Computed properties of Lu2GaScS6 (P-6m2)

Lu2GaScS6 was derived from Lu2GaAlO6 (P-6m2; itself made from InGaO3 by substitution) by replacing Al by Sc, then replacing O by S.

How was it computed?
Structure relaxed by LDA in the program VASP. Also run on that structure: the hybrid HSE03 (VASP). Relaxed separately: the machine-learned potential MACE-MPA-0.

Computing times, on virtual CPUs of a shared server
Method | k-points | One run
LDA (VASP) | 7×7×2 | 3.1 min on 1 CPU
HSE03 (VASP) | 4×4×1 | 7.9 min on 4 CPUs
MACE-MPA-0 | n/a | under 1 s on 1 CPU
One run is the wall time to compute the 10-atom cell from scratch, at fixed geometry with those k-points, plus any analysis of its bands, orbitals and charges, which differs between methods.

A machine-learned potential finds that this structure, once disturbed, distorts and gains at least 23 meV per atom. The formation energy's elemental references include the S8 molecule.

Where are the atoms?
data_Lu2GaScS6
_symmetry_space_group_name_H-M 'P-6m2'
_symmetry_Int_Tables_number 187
_cell_length_a 4.075
_cell_length_b 4.075
_cell_length_c 15.087
_cell_angle_alpha 90
_cell_angle_beta 90
_cell_angle_gamma 120
loop_
_atom_site_label
_atom_site_fract_x
_atom_site_fract_y
_atom_site_fract_z
S1 0.3333 0.6667 0.1691
S2 0.6667 0.3333 0.3404
S3 0 0 0
S4 0 0 0.5
Sc1 0.3333 0.6667 0
Ga1 0.6667 0.3333 0.5
Lu1 0 0 0.2559

What is known of its stability?
At 0 K, LDA finds it unstable, with imaginary vibration at the zone centre (down to 122i cm⁻¹).

What does the calculation predict?
Property | Method and value
Band gap (eV) | LDA gives 0.61, HSE03 gives 1.44
Formation energy (eV/atom) | LDA gives −1.632, MACE-MPA-0 gives −1.546
Volume per atom (Å³) | LDA gives 21.69, MACE-MPA-0 gives 22.81
Bulk modulus (GPa) | MACE-MPA-0 gives 77
Harmonic-mean electron mass (m_e) | LDA gives 0.335

In LDA the gap is direct; the valence edge is mainly S p; the conduction edge is mainly Ga s and S p.